Relaxed structures: CrAsSiO

In CrAsSiO, every Cr atom was replaced by V or Ni. Each began in the structure of CrAsSiO, and the atoms and the lattice relaxed within its symmetry.

CrAsSiO (Pmma), spin-polarized, unstable to distortion according to a learned potential, relaxed in SOGGA11 (VASP):
{"group": "Pmma", "cell": {"a": 5.458, "b": 3.753, "c": 5.541}, "sites": [["As", "2f", 0.25, 0.5, 0.7656], ["Cr", "2a", 0, 0, 0], ["O", "2e", 0.25, 0, 0.2772], ["Si", "2f", 0.25, 0.5, 0.3185]]}

VAsSiO (Pmma), spin-polarized, unstable to distortion according to a learned potential, relaxed in SOGGA11 (VASP):
{"group": "Pmma", "cell": {"a": 5.697, "b": 3.61, "c": 5.466}, "sites": [["As", "2f", 0.25, 0.5, 0.7568], ["O", "2e", 0.25, 0, 0.2825], ["Si", "2f", 0.25, 0.5, 0.3085], ["V", "2a", 0, 0, 0]]}

VAsSiO (Pmma), held on the lattice of CrAsSiO, spin-polarized, relaxed in PBEsol (VASP):
{"group": "Pmma", "cell": {"a": 5.305, "b": 3.728, "c": 5.445}, "sites": [["As", "2f", 0.25, 0.5, 0.7607], ["O", "2e", 0.25, 0, 0.2888], ["Si", "2f", 0.25, 0.5, 0.3019], ["V", "2a", 0, 0, 0]]}

VAsSiO (Pmma), held on the lattice of CrAsSiO, spin-polarized, relaxed in SOGGA11 (VASP):
{"group": "Pmma", "cell": {"a": 5.468, "b": 3.755, "c": 5.535}, "sites": [["As", "2f", 0.25, 0.5, 0.7589], ["O", "2e", 0.25, 0, 0.2843], ["Si", "2f", 0.25, 0.5, 0.3095], ["V", "2a", 0, 0, 0]]}
